Orthorhombic CdMg2STe2 from first principles

This crystal was derived from CdZn2STe2 (C222; itself made from ZnTe by substitution) by replacing Zn by Mg.

The geometry is from r2SCAN (our DFT code, 500 eV cutoff) under symmetry constraints. Values from the hybrid HSE06 (our DFT code), PBEsol (our DFT code) and the machine-learned potential PET-OMAD-S follow a separate relaxation.

Computing times, on virtual CPUs of a shared AMD EPYC server
Method | k-points | One run
r2SCAN (our DFT code) | 11×11×4 | 2.5 min on 1 CPU
PBEsol (our DFT code) | 11×11×4 | 1.7 min on 1 CPU
rSCAN (VASP) | 11×11×4 | not given
HSE06 (our DFT code) | 10×10×4 | 2.1 min on 8 CPUs
HISS (our DFT code) | 10×10×4 | 90 s on 8 CPUs
PET-OMAD-S | n/a | under 1 s on 1 CPU
One run is the wall time to compute the 6-atom cell from scratch, at fixed geometry with those k-points, plus any analysis of its bands, orbitals and charges, which differs between methods.

Spin-orbit coupling is left out of the properties listed below, though the crystal holds Te. The formation energy's elemental references include the S8 molecule.

The crystal is orthorhombic (C222). Its primitive cell in extended XYZ format, in Å:
6
Lattice="2.2183 -3.6036 0 2.2183 3.6036 0 0 0 10.1549" pbc="T T T"
S 2.218 0 5.077
Mg 1.109 1.802 6.547
Mg 1.109 -1.802 3.608
Cd 2.218 0 0
Te 1.109 1.802 1.872
Te 1.109 -1.802 8.282

Mg has 2 S at 2.58 and 2 Te at 2.82 Å; Cd has 4 Te at 2.83 Å.

Property | r2SCAN | HSE06 | PBEsol | PET-OMAD-S
Band gap (eV) | 1.23 | 1.41 | 0.60 | n/a
Formation energy (eV/atom) | −0.924 | −0.895 | −0.745 | −0.754
Volume per atom (Å³) | 27.06 | 26.92 | 26.42 | 26.39
Harmonic-mean electron mass (m_e) | 0.164 | 0.155 | 0.118 | n/a
Harmonic-mean hole mass (m_e) | 0.48 | 0.45 | 0.49 | n/a
Highest TO phonon at Γ (cm⁻¹) | 307 | 307 | 300 | 301

In r2SCAN the gap is nearly direct; the valence edge is mainly Te p. The hybrid HISS in our DFT code disagrees on the band gap, giving 1.82 eV.

At 0 K, r2SCAN finds no imaginary vibration at the zone centre, though PBEsol finds it unstable against strain.